Relaxed structures: TiV2NbO8

In TiV2NbO8, every V atom was replaced by Mo, Hf or Ta. Each began in the structure of TiV2NbO8, and the atoms and the lattice relaxed within its symmetry.

TiHf2NbO8 (C2/m), spin-polarized, relaxed in PBE:
{"group": "C2/m", "cell": {"a": 9.641, "b": 6.289, "c": 4.818, "beta": 90.59}, "sites": [["Hf", "4e", 0.25, 0.25, 0], ["Nb", "2c", 0, 0, 0.5], ["O", "4i", 0.1485, 0.5, 0.798], ["O", "4i", 0.1501, 0, 0.7976], ["O", "8j", 0.0956, 0.2457, 0.3078], ["Ti", "2d", 0, 0.5, 0.5]]}

TiTa2NbO8 (C2/m), held on the lattice of TiV2NbO8, relaxed in PBE:
{"group": "C2/m", "cell": {"a": 9.342, "b": 5.918, "c": 4.673, "beta": 90.35}, "sites": [["Nb", "2c", 0, 0, 0.5], ["O", "4i", 0.1351, 0, 0.824], ["O", "4i", 0.1392, 0.5, 0.8103], ["O", "8j", 0.1121, 0.2542, 0.3166], ["Ta", "4e", 0.25, 0.25, 0], ["Ti", "2d", 0, 0.5, 0.5]]}
